Crystal record: HoEu2Rh2Ge3 (Cmcm)

The starting structure is that of Ho3Ru2Ge3 (Cmcm), with the Ho on one of its sites replaced by Eu, and Ru replaced by Rh.

VASP relaxed the atoms and the lattice in PBE+U, with PBE PAW potentials (Ge_d, Rh_pv, Eu, Ho_3), a 520 eV cutoff, Gaussian smearing of 0.1 eV, U = 6 eV on Eu f and 7×7×2 k-points along the computed cell's own vectors. The spins are collinear and spin–orbit coupling is left out, so no moment has an orbital part. An atom's moment is the part within a sphere round it, so the atoms' moments needn't add up to the cell's. In a test, a search of spin orders like the one below ended with antiparallel spins for three in four known antiferromagnets, and with parallel ones for seven in eight ferromagnets.

Computing times, on virtual CPUs of a shared server
Method | k-points | Work | Runs | Total CPU time
PBE+U (VASP) | 7×7×2 | 1 cell of 16 atoms, relaxed | 6 | 87 h
A total includes any relaxation, mostly from another method's geometry, and further runs for band edges, spin states, other properties or references, whose cells and meshes can differ.

The 4f electrons of Ho are frozen in the core, as in Ho³⁺, so no computed moment includes theirs. By Hund's rules the free ion has 10 μB, from spin and orbit together, and a crystal's field can lower that. The PBE+U formation energy is against the pure elements, each relaxed by the same method, and has no fitted corrections. In a test on known compounds, such values lay typically 0.05 eV per atom from measured enthalpies, and over 0.18 in one case of ten. It doesn't show whether the crystal is stable against other compounds.

Net spin moment of the 16-atom cell, without the 4f electrons of Ho: PBE+U gives 28.40 μB
Formation energy: PBE+U gives −0.726 eV/atom
Volume: PBE+U gives 22.41 Å³ per atom

In PBE+U the state given has parallel spins, and no gap or one of under 0.1 eV. Its spins started with sizes of 7 μB on Eu. The crystal was first relaxed from a start with parallel spins, and two other patterns of signs were then tried at that geometry. The first state is the one given. The nearest other had antiparallel spins that cancel, and lay 2 meV per atom of Eu above it. So small a difference leaves the true order open. The relaxation kept the symmetry of the atoms and their starting spins. Any distortions of under 0.02 Å were then averaged out.

The crystal is orthorhombic, Cmcm (No. 63), with a = 4.281 Å, b = 11.896 Å, c = 14.082 Å. These and the sites are of the conventional cell, and the computed one has 16 atoms.

Element | Site | Position | Spin moment in PBE+U, without the 4f electrons of Ho (μB)
Ge | 4c | 0, 0.1667, 1/4 | −0.02
Ge | 8f | 0, 0.1321, 0.5439 | −0.01
Rh | 8f | 0, 0.2752, 0.0850 | −0.02
Eu | 8f | 0, 0.5634, 0.1133 | 6.72
Ho | 4c | 0, 0.1711, 3/4 | 0.00